Computed properties of AgAuAl2S4 (P3m1)

AgAuAl2S4 was derived from AgAlS2 (P3m1) by making a 1 + 1 superlattice of Ag and Au (0001) planes.

Our DFT code relaxed the cell in HSE06, with our DFT code's soft PAW datasets, plane waves to 420 eV, Gaussian smearing of 0.02 eV. That geometry also served for RPA@r2SCAN (VASP). A copy was also relaxed with r2SCAN (our DFT code).

Computing times, on virtual CPUs of a shared AMD EPYC server
Method | k-points | One run
HSE06 (our DFT code) | 9×9×2 | 83 s on 2 CPUs
HSE06 (VASP) | 7×7×2 | not given
r2SCAN (our DFT code) | 9×9×2 | 34 s on 1 CPU
TPSS (VASP) | 9×9×2 | not given
DSH (our DFT code) | 5×5×1 | 32 s on 1 CPU
RPA@r2SCAN (VASP) | n/a | not given
One run is the wall time to compute the 8-atom cell from scratch, at fixed geometry with those k-points, plus any analysis of its bands, orbitals and charges, which differs between methods. One run of DSH (our DFT code) leaves out the run for its permittivity. Semilocal runs correct the energies, forces and stresses of HSE06 (VASP) for a coarse k-mesh, and a single run's time leaves them out. The RPA's time for a cell covers about twenty starts of its program, on the primitive cell and several k-meshes, which count as one run.

A machine-learned potential finds that this structure, once disturbed, distorts and gains at least 81 meV per atom. The formation energy's elemental references include the S8 molecule. The RPA's numerical error is about 5 meV per atom in a crystal with a clear gap and 15 in one without, or at times three times that, so it doesn't resolve smaller differences.

Property | Method and value
Band gap (eV) | HSE06 gives 2.39, r2SCAN gives 1.83
Formation energy (eV/atom) | HSE06 gives −0.747, r2SCAN gives −0.775, RPA@r2SCAN gives −0.878
Volume per atom (Å³) | HSE06 gives 18.26, r2SCAN gives 18.26
Harmonic-mean electron mass (m_e) | HSE06 gives 0.362, r2SCAN gives 0.381

In HSE06 the gap is indirect. PBEsol in our DFT code disagrees on the band gap, giving 1.23 eV. LMBJ in the program VASP has no result, as it failed a test of convergence.

At 0 K, PBEsol in our DFT code finds it unstable, with imaginary vibration at the zone centre (down to 78i cm⁻¹).

Trigonal, P3m1 (No. 156), with a = 3.511 Å, c = 13.684 Å
Al 1c (2/3, 1/3, 0.2310), 1c (2/3, 1/3, 0.7333)
S 1a (0, 0, 0.3219), 1a (0, 0, 0.8236), 1b (1/3, 2/3, 0.1295), 1b (1/3, 2/3, 0.6324)
Au 1a (0, 0, 0.9940)
Ag 1a (0, 0, 0.4994)